Relaxed structures: Bi2Sb2Se3Te3

In Bi2Sb2Se3Te3, every Sb atom was replaced by Sc, As or In. Each began in the structure of Bi2Sb2Se3Te3, and the atoms and the lattice relaxed within its symmetry.

Bi2Sb2Se3Te3 (Cm), unstable to distortion according to a learned potential, relaxed in PBE+D3(BJ):
{"group": "Cm", "cell": {"a": 14.965, "b": 4.13, "c": 9.641, "beta": 93.34}, "sites": [["Bi", "2a", 0.0287, 0, 0.7906], ["Bi", "2a", 0.2748, 0.5, 0.7998], ["Sb", "2a", 0.2341, 0, 0.1929], ["Sb", "2a", 0.4833, 0.5, 0.2134], ["Se", "2a", 0.0619, 0.5, 0.3578], ["Se", "2a", 0.1779, 0, 0.6367], ["Se", "2a", 0.3595, 0, 0.0101], ["Te", "2a", 0.1302, 0.5, 0.001], ["Te", "2a", 0.3261, 0.5, 0.3724], ["Te", "2a", 0.4235, 0, 0.6253]]}

Bi2As2Se3Te3 (Cm), held on the lattice of Bi2Sb2Se3Te3, relaxed in PBE+D3(BJ):
{"group": "Cm", "cell": {"a": 14.965, "b": 4.13, "c": 9.641, "beta": 93.36}, "sites": [["As", "2a", 0.2451, 0, 0.1801], ["As", "2a", 0.4747, 0.5, 0.2165], ["Bi", "2a", 0.0308, 0, 0.801], ["Bi", "2a", 0.2745, 0.5, 0.8044], ["Se", "2a", 0.0467, 0.5, 0.3393], ["Se", "2a", 0.1781, 0, 0.6425], ["Se", "2a", 0.3617, 0, 0.014], ["Te", "2a", 0.1369, 0.5, 0.0173], ["Te", "2a", 0.3243, 0.5, 0.3531], ["Te", "2a", 0.4273, 0, 0.6319]]}
